Crystal record: Cr2PAs (P-6m2)

The starting structure is that of CrAs (P6_3/mmc), with half of the As replaced by P in one ordered arrangement.

VASP relaxed the cell in PBEsol, with PBE PAW potentials (P, Cr_pv, As), a 500 eV cutoff, Gaussian smearing of 0.1 eV. That geometry also served for r2SCAN+rVV10 (VASP). A copy was also relaxed with the machine-learned potential PET-OMat-S.

Computing times, on virtual CPUs of a shared server
Method | k-points | One run
PBEsol (VASP) | 12×12×7 | 2.3 min on 1 CPU
r2SCAN+rVV10 (VASP) | 12×12×7 | 7.5 min on 1 CPU
PET-OMat-S | n/a | under 1 s on 1 CPU
One run is the wall time to compute the 4-atom cell from scratch, at fixed geometry with those k-points, plus any analysis of its bands, orbitals and charges, which differs between methods.

A machine-learned potential finds that this structure, once disturbed, distorts and gains at least 77 meV per atom. The density of states is a broadened average over interpolated bands, and can be 20% or more from the value at the Fermi level itself. The formation energy's elemental references include orthorhombic P. Bulk Cr2PAs was computed with parallel spins. At its relaxed geometry under PBEsol, the lower of two antiparallel starts ends about 20 meV per magnetic atom higher, and no other order was tried.

Property | PBEsol | PET-OMat-S | r2SCAN+rVV10
Formation energy (eV/atom) | −0.281 | −0.266 | n/a
Spin moment per atom (μB) | 0.91 | n/a | 1.24
Volume per atom (Å³) | 14.02 | 15.02 | n/a
Bulk modulus (GPa) | n/a | 59 | n/a
Density of states at E_F (states/eV per atom) | 0.78 | n/a | 0.50

It has no band gap in PBEsol, and the states at the Fermi level are mainly Cr d.

At 0 K, PET-OMat-S finds it unstable, with imaginary vibration in a supercell of 16 atoms (down to 121i cm⁻¹).

data_Cr2PAs
_symmetry_space_group_name_H-M 'P-6m2'
_symmetry_Int_Tables_number 187
_cell_length_a 3.432
_cell_length_b 3.432
_cell_length_c 5.499
_cell_angle_alpha 90
_cell_angle_beta 90
_cell_angle_gamma 120
loop_
_atom_site_label
_atom_site_fract_x
_atom_site_fract_y
_atom_site_fract_z
P1 0 0 0
Cr1 0.6667 0.3333 0.2372
As1 0.3333 0.6667 0.5